YNiO3 (Pnma)

The starting structure is Materials Project mp-19242.

VASP relaxed the atoms and the lattice in PBE+U, with PBE PAW potentials (O, Ni_pv, Y_sv), a 520 eV cutoff, Gaussian smearing of 0.05 eV, U = 6.2 eV on Ni d and 4×3×5 k-points along the computed cell's own vectors. r2SCAN was run once at that geometry, with no U, from the same starting spins. The spins are collinear and spin–orbit coupling is left out, so no moment has an orbital part. An atom's moment is the part within a sphere round it, so the atoms' moments needn't add up to the cell's. In a test, such moments on V to Ni lay typically 0.2 to 0.4 μB from measured ordered moments. In a test, a search of spin orders like the one below ended with antiparallel spins for three in four known antiferromagnets, and with parallel ones for seven in eight ferromagnets.

Computing times, on virtual CPUs of a shared Intel Xeon server
Method | k-points | Work | Runs | Total CPU time
PBE+U (VASP) | 4×3×5 | 1 cell of 20 atoms, relaxed | 14 | 9.8 h
r2SCAN (VASP) | 4×3×5 | 1 cell of 20 atoms, fixed geometry | 1 | 34 min
A total includes any relaxation, mostly from another method's geometry, and further runs for band edges, spin states, other properties or references, whose cells and meshes can differ.

In a metal, r2SCAN tends to overstate moments. The PBE+U formation energy is against the pure elements, each relaxed by the same method but with no U on Ni. It includes the fitted corrections of Wang et al. (2021) that the Materials Project uses: −0.687 eV for each O and −2.541 eV for each Ni. In a test on known compounds, such values lay typically 0.05 eV per atom from measured enthalpies, and over 0.18 in one case of ten. It doesn't show whether the crystal is stable against other compounds.

The crystal is orthorhombic (Pnma). Its 20-atom cell in fractional coordinates:
a, b, c = 5.603, 7.488, 5.222 Å; α, β, γ = 90°, 90°, 90°
O 0.3065 0.4471 0.6955
O 0.8065 0.0529 0.8045
O 0.6935 0.5529 0.3045
O 0.1935 0.9471 0.1955
O 0.1935 0.5529 0.1955
O 0.6935 0.9471 0.3045
O 0.8065 0.4471 0.8045
O 0.3065 0.0529 0.6955
O 0.4672 0.25 0.1057
O 0.9672 0.25 0.3943
O 0.5328 0.75 0.8943
O 0.0328 0.75 0.6057
Ni 0.5 0 0
Ni 0 0.5 0.5
Ni 0.5 0.5 0
Ni 0 0 0.5
Y 0.4235 0.75 0.4793
Y 0.9235 0.75 0.0207
Y 0.5765 0.25 0.5207
Y 0.0765 0.25 0.9793

Spin moments in μB, in the same order of atoms:
PBE+U: −0.11 −0.11 −0.11 −0.11 −0.11 −0.11 −0.11 −0.11 −0.12 −0.12 −0.12 −0.12 1.39 1.39 1.39 1.39 0.01 0.01 0.01 0.01
r2SCAN: 0.00 0.00 0.00 0.00 0.00 0.00 0.00 0.00 −0.01 −0.01 −0.01 −0.01 0.99 0.99 0.99 0.99 0.01 0.01 0.01 0.01

Net spin moment of the 20-atom cell: PBE+U gives 4.00 μB, r2SCAN gives 4.00 μB
Formation energy: PBE+U gives −2.515 eV/atom
Volume: PBE+U gives 10.95 Å³ per atom

In PBE+U the state given has parallel spins, and no gap or one of under 0.1 eV. Its spins started with sizes of 1 μB on Ni. The crystal was first relaxed from a start with parallel spins, and two other patterns of signs were then tried at that geometry. The first state is the one given. The nearest other had antiparallel spins that cancel, and lay 74 meV per atom of Ni above it. An order that wasn't tried may lie lower. The relaxation kept the symmetry of the atoms and their starting spins. Any distortions of under 0.02 Å were then averaged out.